Tetragonal Cu4GeSiO8 from first principles

Cu4GeSiO8 was built from Zn4GeSiO8 (I-4; itself made from Zn2SiO4 by substitution) by replacing Zn by Cu.

Structure relaxed by PBE in a DFT program. Also run on that structure: r2SCAN. Relaxed separately: the machine-learned potential SevenNet-0.

Computing times, on virtual CPUs of a shared Intel Xeon (Granite Rapids) server
Method | k-points | One run
PBE | 7×7×7 | 2 min on 8 CPUs
r2SCAN | 7×7×7 | 5.2 min on 2 CPUs
HSE06 | 4×4×4 | 11 min on 4 CPUs
SevenNet-0 | n/a | under 1 s on 1 CPU
One run is the wall time to compute the 14-atom cell from scratch, at fixed geometry with those k-points, plus any analysis of its bands, orbitals and charges, which differs between methods.

The density of states is a broadened average over interpolated bands, and can be 20% or more from the value at the Fermi level itself. PBE often misses the gap of magnetic compounds like this one. The spins were started parallel, and another order may lie lower.

Property | PBE | SevenNet-0 | r2SCAN
Formation energy (eV/atom) | −1.102 | −1.178 | n/a
Spin moment per atom (μB) | 0.28 | n/a | 0.29
Volume per atom (Å³) | 12.02 | 11.88 | n/a
Bulk modulus (GPa) | n/a | 112 | n/a
Density of states within 0.4 eV of E_F (states/eV per atom) | 0.62 | n/a | 0.38

It has no band gap in PBE, and the states at the Fermi level are mainly Cu d and O p.

At 0 K, SevenNet-0 finds no imaginary vibration at the zone centre.

data_Cu4GeSiO8
_symmetry_space_group_name_H-M 'I-4'
_symmetry_Int_Tables_number 82
_cell_length_a 7.078
_cell_length_b 7.078
_cell_length_c 6.718
_cell_angle_alpha 90
_cell_angle_beta 90
_cell_angle_gamma 90
loop_
_atom_site_label
_atom_site_fract_x
_atom_site_fract_y
_atom_site_fract_z
O1 0.2061 0.024 0.3493
O2 0.0245 0.692 0.112
Si1 0 0.5 0.25
Cu1 0.361 0.2532 0.3834
Ge1 0 0 0.5